ZnHgS2 (Pmn21)

ZnHgS2 was built from CdHgS2 (Pmn21; itself made from CdS by substitution) by replacing Cd by Zn.

VASP relaxed the cell in PBEsol, with PBE PAW potentials (S, Zn, Hg), a 450 eV cutoff, Gaussian smearing of 0.02 eV. That geometry also served for the hybrid PBE0@PBE (GPAW). A copy was also relaxed with the machine-learned potential PET-MAD-S 1.6.

Computing times, on virtual CPUs of a shared server
Method | k-points | One run
PBEsol (VASP) | 7×4×4 | not given
GLLB-SC (GPAW) | 7×4×4 | 2 min on 2 CPUs
PBE0@PBE (GPAW) | 4×2×2 | 2.2 min on 2 CPUs
PET-MAD-S 1.6 | n/a | under 1 s on 1 CPU
One run is the wall time to compute the 8-atom cell from scratch, at fixed geometry with those k-points, plus any analysis of its bands, orbitals and charges, which differs between methods.

Spin-orbit coupling is left out of the properties listed below, though the crystal holds Hg. The formation energy's elemental references include the S8 molecule.

Property | PBEsol | PBE0@PBE | PET-MAD-S 1.6
Band gap (eV) | 0.46 | 2.25 | n/a
Formation energy (eV/atom) | −0.471 | n/a | −0.603
Volume per atom (Å³) | 22.12 | n/a | 22.59
Bulk modulus (GPa) | n/a | n/a | 63

In PBEsol the gap is direct; the valence edge is mainly S p; the conduction edge is mainly S s and Hg s.

At 0 K, PET-MAD-S 1.6 finds no imaginary vibration in a supercell of 32 atoms.

The crystal is orthorhombic (Pmn21). Its primitive cell in JSON:
{"lattice_angstrom": [[3.9402, 0.0, 0.0], [0.0, 6.9477, 0.0], [0.0, 0.0, 6.4634]], "species": ["S", "S", "S", "S", "Zn", "Zn", "Hg", "Hg"], "fractional": [[0.5, 0.6059, 0.3902], [0.0, 0.3941, 0.8902], [0.0, 0.0591, 0.3645], [0.5, 0.9409, 0.8645], [0.0, 0.078, 0.0017], [0.5, 0.922, 0.5017], [0.5, 0.5993, 0.9977], [0.0, 0.4007, 0.4977]]}